Relaxed structures: GeC

In GeC, every Ge atom was replaced by Si or Sn. Each began in the structure of GeC, and the atoms and the lattice relaxed within its symmetry.

GeC (Pm), unstable to distortion according to a learned potential, relaxed in PBE (VASP):
{"group": "Pm", "cell": {"a": 5.014, "b": 2.817, "c": 7.54, "beta": 107.45}, "sites": [["C", "1a", 0.0028, 0, 0.0007], ["C", "1b", 0.17, 0.5, 0.0335], ["C", "1b", 0.4194, 0.5, 0.7667], ["C", "1b", 0.4203, 0.5, 0.9584], ["Ge", "1a", 0.1471, 0, 0.5616], ["Ge", "1a", 0.69, 0, 0.119], ["Ge", "1a", 0.7285, 0, 0.7269], ["Ge", "1b", 0.4219, 0.5, 0.3332]]}

SiC (Pm), unstable to distortion according to a learned potential, relaxed in PBE (VASP):
{"group": "Pm", "cell": {"a": 4.808, "b": 2.69, "c": 6.925, "beta": 109.04}, "sites": [["C", "1a", 0.9851, 0, 0.9993], ["C", "1b", 0.1688, 0.5, 0.0454], ["C", "1b", 0.4183, 0.5, 0.7529], ["C", "1b", 0.4276, 0.5, 0.9654], ["Si", "1a", 0.1534, 0, 0.5512], ["Si", "1a", 0.6935, 0, 0.1317], ["Si", "1a", 0.7194, 0, 0.7119], ["Si", "1b", 0.434, 0.5, 0.3422]]}

SiC (Pm), held on the lattice of GeC, relaxed in PBE (VASP) (doubtful):
{"group": "Pm", "cell": {"a": 5.015, "b": 2.817, "c": 7.54, "beta": 107.45}, "sites": [["C", "1a", 0.9762, 0, 0.0025], ["C", "1b", 0.157, 0.5, 0.0401], ["C", "1b", 0.4155, 0.5, 0.9624], ["C", "1b", 0.4327, 0.5, 0.761], ["Si", "1a", 0.2085, 0, 0.5749], ["Si", "1a", 0.6552, 0, 0.1018], ["Si", "1a", 0.7314, 0, 0.7375], ["Si", "1b", 0.4235, 0.5, 0.3198]]}
